Relaxed structures: Zr2W2C3

In Zr2W2C3, one C atom in 12 (site 2 of 3) was replaced by B, P or Cl. All runs used one cell of 28 atoms, in which the atoms and the lattice relaxed.

B substituting for C (site 2 of 3) in Zr2W2C3 (R3m), 1 in 12, relaxed in r2SCAN:
{"group": "R3m", "cell": {"a": 6.355, "c": 30.662}, "sites": [["B", "3a", 0, 0, 0.9888], ["C", "3a", 0, 0, 0.0839], ["C", "3a", 0, 0, 0.5106], ["C", "9b", 0.0003, 0.5001, 0.9885], ["C", "9b", 0.0008, 0.5004, 0.5103], ["C", "9b", 0.0009, 0.5005, 0.0844], ["W", "3a", 0, 0, 0.2125], ["W", "3a", 0, 0, 0.6214], ["W", "9b", 0.1669, 0.3337, 0.5459], ["W", "9b", 0.169, 0.338, 0.9539], ["Zr", "3a", 0, 0, 0.3725], ["Zr", "3a", 0, 0, 0.7957], ["Zr", "9b", 0.0002, 0.5001, 0.7956], ["Zr", "9b", 0.0031, 0.5015, 0.3729]]}

B substituting for C (site 2 of 3) in Zr2W2C3 (R3m), 1 in 12, relaxed in PBEsol:
{"group": "R3m", "cell": {"a": 6.313, "c": 30.457}, "sites": [["B", "3a", 0, 0, 0.0108], ["C", "3a", 0, 0, 0.4896], ["C", "3a", 0, 0, 0.9163], ["C", "9b", 0.1668, 0.3337, 0.3444], ["C", "9b", 0.1671, 0.3341, 0.2489], ["C", "9b", 0.1671, 0.3342, 0.8231], ["W", "3a", 0, 0, 0.3785], ["W", "3a", 0, 0, 0.7877], ["W", "9b", 0.0003, 0.5002, 0.7876], ["W", "9b", 0.0053, 0.5027, 0.3795], ["Zr", "3a", 0, 0, 0.2044], ["Zr", "3a", 0, 0, 0.6277], ["Zr", "9b", 0.1668, 0.3336, 0.5378], ["Zr", "9b", 0.1684, 0.3368, 0.9604]]}

P substituting for C (site 2 of 3) in Zr2W2C3 (R3m), 1 in 12, relaxed in r2SCAN:
{"group": "R3m", "cell": {"a": 6.434, "c": 30.714}, "sites": [["C", "3a", 0, 0, 0.4901], ["C", "3a", 0, 0, 0.9153], ["C", "9b", 0.0036, 0.5018, 0.0108], ["C", "9b", 0.1675, 0.335, 0.2483], ["C", "9b", 0.1685, 0.3371, 0.8229], ["P", "3a", 0, 0, 0.0152], ["W", "3a", 0, 0, 0.3776], ["W", "3a", 0, 0, 0.7894], ["W", "9b", 0.0423, 0.5212, 0.3814], ["W", "9b", 0.1683, 0.3367, 0.1213], ["Zr", "3a", 0, 0, 0.2034], ["Zr", "3a", 0, 0, 0.6254], ["Zr", "9b", 0.167, 0.3341, 0.5373], ["Zr", "9b", 0.1707, 0.3413, 0.9592]]}

P substituting for C (site 2 of 3) in Zr2W2C3 (R3m), 1 in 12, relaxed in PBEsol:
{"group": "R3m", "cell": {"a": 6.388, "c": 30.522}, "sites": [["C", "3a", 0, 0, 0.0845], ["C", "3a", 0, 0, 0.5099], ["C", "9b", 0.0014, 0.5007, 0.0851], ["C", "9b", 0.0037, 0.5019, 0.5103], ["C", "9b", 0.1683, 0.3366, 0.3231], ["P", "3a", 0, 0, 0.9851], ["W", "3a", 0, 0, 0.2102], ["W", "3a", 0, 0, 0.6224], ["W", "9b", 0.0027, 0.5013, 0.2119], ["W", "9b", 0.1876, 0.3753, 0.952], ["Zr", "3a", 0, 0, 0.3742], ["Zr", "3a", 0, 0, 0.7963], ["Zr", "9b", 0.0004, 0.5002, 0.7959], ["Zr", "9b", 0.0082, 0.5041, 0.3741]]}

Cl substituting for C (site 2 of 3) in Zr2W2C3 (R3m), 1 in 12, relaxed in r2SCAN:
{"group": "R3m", "cell": {"a": 6.435, "c": 30.859}, "sites": [["C", "3a", 0, 0, 0.0828], ["C", "3a", 0, 0, 0.5103], ["C", "9b", 0.006, 0.503, 0.5103], ["C", "9b", 0.1669, 0.3337, 0.4188], ["C", "9b", 0.17, 0.34, 0.3236], ["Cl", "3a", 0, 0, 0.9835], ["W", "3a", 0, 0, 0.2095], ["W", "3a", 0, 0, 0.6236], ["W", "9b", 0.1676, 0.3351, 0.545], ["W", "9b", 0.1974, 0.3948, 0.9494], ["Zr", "3a", 0, 0, 0.3739], ["Zr", "3a", 0, 0, 0.7966], ["Zr", "9b", 0.0112, 0.5056, 0.3762], ["Zr", "9b", 0.1673, 0.3346, 0.13]]}

Cl substituting for C (site 2 of 3) in Zr2W2C3 (R3m), 1 in 12, relaxed in PBEsol:
{"group": "R3m", "cell": {"a": 6.383, "c": 30.643}, "sites": [["C", "3a", 0, 0, 0.417], ["C", "3a", 0, 0, 0.99], ["C", "9b", 0.0005, 0.5003, 0.4146], ["C", "9b", 0.0057, 0.5028, 0.5094], ["C", "9b", 0.1693, 0.3387, 0.3232], ["Cl", "3a", 0, 0, 0.5164], ["W", "3a", 0, 0, 0.2906], ["W", "3a", 0, 0, 0.8766], ["W", "9b", 0.0009, 0.5005, 0.2883], ["W", "9b", 0.0575, 0.5288, 0.8834], ["Zr", "3a", 0, 0, 0.1262], ["Zr", "3a", 0, 0, 0.7036], ["Zr", "9b", 0.0011, 0.5005, 0.7035], ["Zr", "9b", 0.1719, 0.3438, 0.4575]]}
